Relaxed structures: GeSi3

Biaxial strain was applied to GeSi3 in the (0001) plane. Positive strain is tensile. The atoms and the rest of the lattice relaxed, so that the only stress is the imposed one.

GeSi3 (P3m1), relaxed in WC (GPAW):
{"group": "P3m1", "cell": {"a": 3.869, "c": 6.394}, "sites": [["Ge", "1a", 0, 0, 0.9366], ["Si", "1a", 0, 0, 0.5585], ["Si", "1c", "2/3", "1/3", 0.0675], ["Si", "1c", "2/3", "1/3", 0.4374]]}

GeSi3 (P3m1), relaxed in LAK (VASP):
{"group": "P3m1", "cell": {"a": 3.899, "c": 6.449}, "sites": [["Ge", "1a", 0, 0, 0.9368], ["Si", "1a", 0, 0, 0.5578], ["Si", "1c", "2/3", "1/3", 0.0684], ["Si", "1c", "2/3", "1/3", 0.437]]}

GeSi3 (P3m1), relaxed in mBEEF (VASP):
{"group": "P3m1", "cell": {"a": 3.847, "c": 6.376}, "sites": [["Ge", "1a", 0, 0, 0.9348], ["Si", "1a", 0, 0, 0.5599], ["Si", "1c", "2/3", "1/3", 0.0672], ["Si", "1c", "2/3", "1/3", 0.4381]]}

GeSi3 (P3m1), -2.4% biaxial strain in the (0001) plane, relaxed in r2SCAN (VASP):
{"group": "P3m1", "cell": {"a": 3.773, "c": 6.441}, "sites": [["Ge", "1a", 0, 0, 0.9344], ["Si", "1a", 0, 0, 0.5613], ["Si", "1c", "2/3", "1/3", 0.069], ["Si", "1c", "2/3", "1/3", 0.4353]]}

GeSi3 (P3m1), -2.4% biaxial strain in the (0001) plane, relaxed in WC (GPAW):
{"group": "P3m1", "cell": {"a": 3.776, "c": 6.451}, "sites": [["Ge", "1a", 0, 0, 0.934], ["Si", "1a", 0, 0, 0.5609], ["Si", "1c", "2/3", "1/3", 0.0698], ["Si", "1c", "2/3", "1/3", 0.4352]]}

GeSi3 (P3m1), -2.4% biaxial strain in the (0001) plane, relaxed in LAK (VASP):
{"group": "P3m1", "cell": {"a": 3.806, "c": 6.492}, "sites": [["Ge", "1a", 0, 0, 0.9347], ["Si", "1a", 0, 0, 0.5596], ["Si", "1c", "2/3", "1/3", 0.0703], ["Si", "1c", "2/3", "1/3", 0.4354]]}

GeSi3 (P3m1), -2.4% biaxial strain in the (0001) plane, relaxed in mBEEF (VASP):
{"group": "P3m1", "cell": {"a": 3.755, "c": 6.422}, "sites": [["Ge", "1a", 0, 0, 0.9342], ["Si", "1a", 0, 0, 0.5619], ["Si", "1c", "2/3", "1/3", 0.0686], ["Si", "1c", "2/3", "1/3", 0.4353]]}

GeSi3 (P3m1), -1.2% biaxial strain in the (0001) plane, relaxed in r2SCAN (VASP):
{"group": "P3m1", "cell": {"a": 3.819, "c": 6.415}, "sites": [["Ge", "1a", 0, 0, 0.9356], ["Si", "1a", 0, 0, 0.5601], ["Si", "1c", "2/3", "1/3", 0.068], ["Si", "1c", "2/3", "1/3", 0.4363]]}

GeSi3 (P3m1), -1.2% biaxial strain in the (0001) plane, relaxed in WC (GPAW):
{"group": "P3m1", "cell": {"a": 3.823, "c": 6.421}, "sites": [["Ge", "1a", 0, 0, 0.9354], ["Si", "1a", 0, 0, 0.5596], ["Si", "1c", "2/3", "1/3", 0.0686], ["Si", "1c", "2/3", "1/3", 0.4364]]}

GeSi3 (P3m1), -1.2% biaxial strain in the (0001) plane, relaxed in LAK (VASP):
{"group": "P3m1", "cell": {"a": 3.852, "c": 6.469}, "sites": [["Ge", "1a", 0, 0, 0.9358], ["Si", "1a", 0, 0, 0.5587], ["Si", "1c", "2/3", "1/3", 0.0693], ["Si", "1c", "2/3", "1/3", 0.4363]]}

GeSi3 (P3m1), -1.2% biaxial strain in the (0001) plane, relaxed in mBEEF (VASP):
{"group": "P3m1", "cell": {"a": 3.801, "c": 6.397}, "sites": [["Ge", "1a", 0, 0, 0.9346], ["Si", "1a", 0, 0, 0.5608], ["Si", "1c", "2/3", "1/3", 0.0678], ["Si", "1c", "2/3", "1/3", 0.4367]]}

GeSi3 (P3m1), +1.2% biaxial strain in the (0001) plane, relaxed in r2SCAN (VASP):
{"group": "P3m1", "cell": {"a": 3.912, "c": 6.371}, "sites": [["Ge", "1a", 0, 0, 0.9377], ["Si", "1a", 0, 0, 0.5581], ["Si", "1c", "2/3", "1/3", 0.0661], ["Si", "1c", "2/3", "1/3", 0.4381]]}

GeSi3 (P3m1), +1.2% biaxial strain in the (0001) plane, relaxed in WC (GPAW):
{"group": "P3m1", "cell": {"a": 3.916, "c": 6.368}, "sites": [["Ge", "1a", 0, 0, 0.9377], ["Si", "1a", 0, 0, 0.5574], ["Si", "1c", "2/3", "1/3", 0.0665], ["Si", "1c", "2/3", "1/3", 0.4384]]}

GeSi3 (P3m1), +1.2% biaxial strain in the (0001) plane, relaxed in LAK (VASP):
{"group": "P3m1", "cell": {"a": 3.946, "c": 6.431}, "sites": [["Ge", "1a", 0, 0, 0.9378], ["Si", "1a", 0, 0, 0.557], ["Si", "1c", "2/3", "1/3", 0.0675], ["Si", "1c", "2/3", "1/3", 0.4377]]}

GeSi3 (P3m1), +1.2% biaxial strain in the (0001) plane, relaxed in mBEEF (VASP):
{"group": "P3m1", "cell": {"a": 3.893, "c": 6.357}, "sites": [["Ge", "1a", 0, 0, 0.935], ["Si", "1a", 0, 0, 0.559], ["Si", "1c", "2/3", "1/3", 0.0667], ["Si", "1c", "2/3", "1/3", 0.4393]]}

GeSi3 (P3m1), +2.4% biaxial strain in the (0001) plane, relaxed in r2SCAN (VASP):
{"group": "P3m1", "cell": {"a": 3.959, "c": 6.353}, "sites": [["Ge", "1a", 0, 0, 0.9386], ["Si", "1a", 0, 0, 0.5572], ["Si", "1c", "2/3", "1/3", 0.0653], ["Si", "1c", "2/3", "1/3", 0.4388]]}

GeSi3 (P3m1), +2.4% biaxial strain in the (0001) plane, relaxed in WC (GPAW):
{"group": "P3m1", "cell": {"a": 3.962, "c": 6.346}, "sites": [["Ge", "1a", 0, 0, 0.9388], ["Si", "1a", 0, 0, 0.5564], ["Si", "1c", "2/3", "1/3", 0.0656], ["Si", "1c", "2/3", "1/3", 0.4393]]}

GeSi3 (P3m1), +2.4% biaxial strain in the (0001) plane, relaxed in LAK (VASP):
{"group": "P3m1", "cell": {"a": 3.993, "c": 6.415}, "sites": [["Ge", "1a", 0, 0, 0.9386], ["Si", "1a", 0, 0, 0.5563], ["Si", "1c", "2/3", "1/3", 0.0668], ["Si", "1c", "2/3", "1/3", 0.4383]]}

GeSi3 (P3m1), +2.4% biaxial strain in the (0001) plane, relaxed in mBEEF (VASP) (doubtful: the cells may differ in a second way, such as a distortion that only some of them made, so their differences needn't come from the stated change):
{"group": "P3m1", "cell": {"a": 3.939, "c": 6.315}, "sites": [["Ge", "1a", 0, 0, 0.9413], ["Si", "1a", 0, 0, 0.557], ["Si", "1c", "2/3", "1/3", 0.0642], ["Si", "1c", "2/3", "1/3", 0.4375]]}

GeSi3 (P3m1), +2.4% biaxial strain in the (0001) plane, other dimensions held, relaxed in r2SCAN (VASP):
{"group": "P3m1", "cell": {"a": 3.959, "c": 6.392}, "sites": [["Ge", "1a", 0, 0, 0.9383], ["Si", "1a", 0, 0, 0.5576], ["Si", "1c", "2/3", "1/3", 0.0657], ["Si", "1c", "2/3", "1/3", 0.4384]]}

GeSi3 (P3m1), +2.4% biaxial strain in the (0001) plane, other dimensions held, relaxed in WC (GPAW):
{"group": "P3m1", "cell": {"a": 3.962, "c": 6.394}, "sites": [["Ge", "1a", 0, 0, 0.9383], ["Si", "1a", 0, 0, 0.5569], ["Si", "1c", "2/3", "1/3", 0.066], ["Si", "1c", "2/3", "1/3", 0.4387]]}

GeSi3 (P3m1), +2.4% biaxial strain in the (0001) plane, other dimensions held, relaxed in LAK (VASP):
{"group": "P3m1", "cell": {"a": 3.993, "c": 6.449}, "sites": [["Ge", "1a", 0, 0, 0.9384], ["Si", "1a", 0, 0, 0.5566], ["Si", "1c", "2/3", "1/3", 0.0671], ["Si", "1c", "2/3", "1/3", 0.4379]]}

GeSi3 (P3m1), +2.4% biaxial strain in the (0001) plane, other dimensions held, relaxed in mBEEF (VASP) (doubtful: the cells may differ in a second way, such as a distortion that only some of them made, so their differences needn't come from the stated change):
{"group": "P3m1", "cell": {"a": 3.939, "c": 6.376}, "sites": [["Ge", "1a", 0, 0, 0.941], ["Si", "1a", 0, 0, 0.5574], ["Si", "1c", "2/3", "1/3", 0.0648], ["Si", "1c", "2/3", "1/3", 0.4368]]}
